Magnetic moments of VCo4Ni3Al18 (Cm)

The starting structure is that of Co5Ni3Al18 (Cm), with the Co on one of its sites replaced by V.

Method
VASP relaxed the atoms and the lattice in PBE, with PBE PAW potentials (Al, V_pv, Co, Ni_pv), a 520 eV cutoff, Gaussian smearing of 0.1 eV and 7×7×2 k-points along the computed cell's own vectors. The spins are collinear and spin–orbit coupling is left out, so no moment has an orbital part. An atom's moment is the part within a sphere round it, so the atoms' moments needn't add up to the cell's.

Computing times, on virtual CPUs of a shared Intel Xeon server
Method | k-points | Work | Runs | Total CPU time
PBE (VASP) | 7×7×2 | 1 cell of 26 atoms, relaxed | 4 | 12 h
A total includes any relaxation, mostly from another method's geometry, and further runs for band edges, spin states, other properties or references, whose cells and meshes can differ.

The PBE formation energy is against the pure elements, each relaxed by the same method, and has no fitted corrections. In a test on known compounds, such values lay typically 0.05 eV per atom from measured enthalpies, and over 0.18 in one case of ten. It doesn't show whether the crystal is stable against other compounds.

Structure
The crystal is monoclinic (Cm). Its 26-atom cell in extended XYZ format, in Å:
26
Lattice="6.1333 -2.0263 -0.0175 6.1333 2.0263 -0.0175 -4.2433 0 14.9258" pbc="T T T"
Al 7.172 0 4.056
Al 5.031 0 11.424
Al 2.931 0 3.405
Al 0.782 0 10.844
Al 4.622 0 5.477
Al 2.64 0 12.913
Al 5.515 0 1.964
Al 3.474 0 9.272
Al 1.955 0 6.005
Al -0.198 0 13.661
Al 8.211 0 1.454
Al 6.142 0 8.871
Al 11.162 0 3.687
Al 9.069 0 11.001
Al 10.926 0 0.499
Al 8.869 0 7.772
Al -0.817 0 7.045
Al -3.01 0 14.614
V 7.231 0 12.703
Co 9.365 0 5.257
Co 0.756 0 2.235
Co -1.344 0 9.515
Co 3.294 0 1.011
Ni 1.239 0 8.358
Ni 6.819 0 6.492
Ni 4.733 0 14.009

Spin moments in μB, in the same order of atoms:
PBE: 0.00 0.00 0.00 0.00 0.00 0.00 0.00 0.00 0.00 0.00 0.00 0.00 0.00 0.00 0.00 0.00 0.00 0.00 0.00 0.00 0.00 0.00 0.00 0.00 0.00 0.00

Results
Net spin moment of the 26-atom cell: PBE gives 0.00 μB
Formation energy: PBE gives −0.410 eV/atom
Volume: PBE gives 14.26 Å³ per atom

In PBE the state given has no atom with a moment of 0.1 μB or more, and no gap or one of under 0.1 eV. Its spins started with sizes of 2.5 μB on V, 2.5 μB on Co and 1.5 μB on Ni. The crystal was first relaxed from a start with parallel spins, and two other patterns of signs were then tried at that geometry. Both ended with much the same moments as the first. An order that wasn't tried may lie lower. The relaxation kept the symmetry of the atoms and their starting spins. Any distortions of under 0.02 Å were then averaged out.